Relaxed structures: AgAl4

In AgAl4, every Al atom was replaced by Ti or In. Each began in the structure of AgAl4, and the atoms and the lattice relaxed within its symmetry.

AgAl4 (R-3m), relaxed in r2SCAN+D3(BJ):
{"group": "R-3m", "cell": {"a": 2.847, "c": 33.956}, "sites": [["Ag", "3a", 0, 0, 0], ["Al", "6c", 0, 0, 0.1998], ["Al", "6c", 0, 0, 0.4002]]}

AgTi4 (R-3m), relaxed in PBEsol:
{"group": "R-3m", "cell": {"a": 2.881, "c": 34.809}, "sites": [["Ag", "3a", 0, 0, 0], ["Ti", "6c", 0, 0, 0.2011], ["Ti", "6c", 0, 0, 0.4017]]}

AgTi4 (R-3m), relaxed in r2SCAN+D3(BJ):
{"group": "R-3m", "cell": {"a": 2.893, "c": 34.99}, "sites": [["Ag", "3a", 0, 0, 0], ["Ti", "6c", 0, 0, 0.2016], ["Ti", "6c", 0, 0, 0.4015]]}

AgIn4 (R-3m), relaxed in PBEsol:
{"group": "R-3m", "cell": {"a": 3.278, "c": 37.692}, "sites": [["Ag", "3a", 0, 0, 0], ["In", "6c", 0, 0, 0.2027], ["In", "6c", 0, 0, 0.3924]]}

AgIn4 (R-3m), relaxed in r2SCAN+D3(BJ):
{"group": "R-3m", "cell": {"a": 3.257, "c": 38.303}, "sites": [["Ag", "3a", 0, 0, 0], ["In", "6c", 0, 0, 0.2028], ["In", "6c", 0, 0, 0.3927]]}

AgTi4 (R-3m), held on the lattice of AgAl4, relaxed in r2SCAN:
{"group": "R-3m", "cell": {"a": 2.864, "c": 34.145}, "sites": [["Ag", "3a", 0, 0, 0], ["Ti", "6c", 0, 0, 0.2011], ["Ti", "6c", 0, 0, 0.4014]]}

AgTi4 (R-3m), held on the lattice of AgAl4, relaxed in PBEsol:
{"group": "R-3m", "cell": {"a": 2.876, "c": 33.938}, "sites": [["Ag", "3a", 0, 0, 0], ["Ti", "6c", 0, 0, 0.2009], ["Ti", "6c", 0, 0, 0.4016]]}

AgTi4 (R-3m), held on the lattice of AgAl4, relaxed in r2SCAN+D3(BJ):
{"group": "R-3m", "cell": {"a": 2.847, "c": 33.97}, "sites": [["Ag", "3a", 0, 0, 0], ["Ti", "6c", 0, 0, 0.201], ["Ti", "6c", 0, 0, 0.4014]]}
